Eu2Zn3Ge (Pmc21)

The starting structure is Materials Project mp-1103795.

Method
VASP relaxed the atoms and the lattice in PBE+U, with PBE PAW potentials (Zn, Ge_d, Eu), a 520 eV cutoff, Gaussian smearing of 0.1 eV, U = 6 eV on Eu f and 6×4×4 k-points along the computed cell's own vectors. The spins are collinear and spin–orbit coupling is left out, so no moment has an orbital part. An atom's moment is the part within a sphere round it, so the atoms' moments needn't add up to the cell's. In a test, a search of spin orders like the one below ended with antiparallel spins for three in four known antiferromagnets, and with parallel ones for seven in eight ferromagnets.

Computing times, on virtual CPUs of a shared Intel Xeon server
Method | k-points | Work | Runs | Total CPU time
PBE+U (VASP) | 6×4×4 | 1 cell of 12 atoms, relaxed | 8 | 38 h
A total includes any relaxation, mostly from another method's geometry, and further runs for band edges, spin states, other properties or references, whose cells and meshes can differ.

The PBE+U formation energy is against the pure elements, each relaxed by the same method, and has no fitted corrections. In a test on known compounds, such values lay typically 0.05 eV per atom from measured enthalpies, and over 0.18 in one case of ten. It doesn't show whether the crystal is stable against other compounds.

Structure
The crystal is orthorhombic (Pmc21). Its 12-atom cell in POSCAR format:
Eu2Zn3Ge
1.0
4.6036 0 0
0 7.8972 0
0 0 7.5987
Zn Ge Eu
6 2 4
Direct
0 0.1658 0.0557
0 0.8342 0.5557
0 0.1616 0.4534
0 0.8384 0.9534
0.5 0.3303 0.4345
0.5 0.6697 0.9345
0.5 0.3413 0.0546
0.5 0.6587 0.5546
0 0.4531 0.7489
0 0.5469 0.2489
0.5 0.0378 0.7529
0.5 0.9622 0.2529

Spin moments in μB, in the same order of atoms:
PBE+U: 0.00 0.00 0.01 0.01 0.00 0.00 −0.03 −0.03 6.74 6.74 6.74 6.74

Results
Property | Method and value
Net spin moment of the 12-atom cell | PBE+U gives 28.69 μB
Formation energy | PBE+U gives −0.392 eV/atom
Volume | PBE+U gives 23.02 Å³ per atom

In PBE+U the state given has parallel spins, and no gap or one of under 0.1 eV. Its spins started with sizes of 7 μB on Eu. The crystal was first relaxed from a start with parallel spins, and two other patterns of signs were then tried at that geometry. The first state is the one given. The nearest other had antiparallel spins that cancel, and lay within 1 meV per atom of Eu of it, above or below. So small a difference leaves the true order open. The relaxation kept the symmetry of the atoms and their starting spins. Any distortions of under 0.02 Å were then averaged out.